Relaxed structures: Al5P4As

Biaxial strain was applied to Al5P4As in the (001) plane. Positive strain is tensile. The atoms and the rest of the lattice relaxed, so that the only stress is the imposed one.

Al5P4As (I-4), relaxed in r2SCAN (GPAW):
{"group": "I-4", "cell": {"a": 8.727, "c": 5.52}, "sites": [["Al", "2c", 0, 0.5, 0.25], ["Al", "8g", 0.1023, 0.7959, 0.757], ["As", "2b", 0, 0, 0.5], ["P", "8g", 0.0998, 0.3016, 0]]}

Al5P4As (I-4), -1% biaxial strain in the (001) plane, relaxed in PBEsol (VASP):
{"group": "I-4", "cell": {"a": 8.627, "c": 5.568}, "sites": [["Al", "2c", 0, 0.5, 0.25], ["Al", "8g", 0.1025, 0.7957, 0.7576], ["As", "2b", 0, 0, 0.5], ["P", "8g", 0.0998, 0.3019, 0]]}

Al5P4As (I-4), -1% biaxial strain in the (001) plane, relaxed in r2SCAN (GPAW):
{"group": "I-4", "cell": {"a": 8.64, "c": 5.574}, "sites": [["Al", "2c", 0, 0.5, 0.25], ["Al", "8g", 0.1023, 0.7959, 0.757], ["As", "2b", 0, 0, 0.5], ["P", "8g", 0.0998, 0.3017, 0.9999]]}

Al5P4As (I-4), -2% biaxial strain in the (001) plane, relaxed in PBEsol (VASP):
{"group": "I-4", "cell": {"a": 8.54, "c": 5.623}, "sites": [["Al", "2c", 0, 0.5, 0.25], ["Al", "8g", 0.1025, 0.7957, 0.7576], ["As", "2b", 0, 0, 0.5], ["P", "8g", 0.0999, 0.302, 0.9999]]}

Al5P4As (I-4), -2% biaxial strain in the (001) plane, relaxed in r2SCAN (GPAW):
{"group": "I-4", "cell": {"a": 8.553, "c": 5.626}, "sites": [["Al", "2c", 0, 0.5, 0.25], ["Al", "8g", 0.1024, 0.7959, 0.757], ["As", "2b", 0, 0, 0.5], ["P", "8g", 0.0998, 0.3017, 0.9999]]}

Al5P4As (I-4), -3% biaxial strain in the (001) plane, relaxed in PBEsol (VASP):
{"group": "I-4", "cell": {"a": 8.453, "c": 5.677}, "sites": [["Al", "2c", 0, 0.5, 0.25], ["Al", "8g", 0.1026, 0.7957, 0.7576], ["As", "2b", 0, 0, 0.5], ["P", "8g", 0.0999, 0.302, 0.9999]]}

Al5P4As (I-4), -3% biaxial strain in the (001) plane, relaxed in r2SCAN (GPAW):
{"group": "I-4", "cell": {"a": 8.466, "c": 5.677}, "sites": [["Al", "2c", 0, 0.5, 0.25], ["Al", "8g", 0.1024, 0.7959, 0.757], ["As", "2b", 0, 0, 0.5], ["P", "8g", 0.0998, 0.3018, 0.9999]]}

Al5P4As (I-4), -3% biaxial strain in the (001) plane, other dimensions held, relaxed in PBEsol (VASP):
{"group": "I-4", "cell": {"a": 8.453, "c": 5.512}, "sites": [["Al", "2c", 0, 0.5, 0.25], ["Al", "8g", 0.1025, 0.7957, 0.7578], ["As", "2b", 0, 0, 0.5], ["P", "8g", 0.0999, 0.302, 0]]}

Al5P4As (I-4), -3% biaxial strain in the (001) plane, other dimensions held, relaxed in r2SCAN (GPAW):
{"group": "I-4", "cell": {"a": 8.466, "c": 5.52}, "sites": [["Al", "2c", 0, 0.5, 0.25], ["Al", "8g", 0.1024, 0.7959, 0.7571], ["As", "2b", 0, 0, 0.5], ["P", "8g", 0.0998, 0.3018, 0]]}
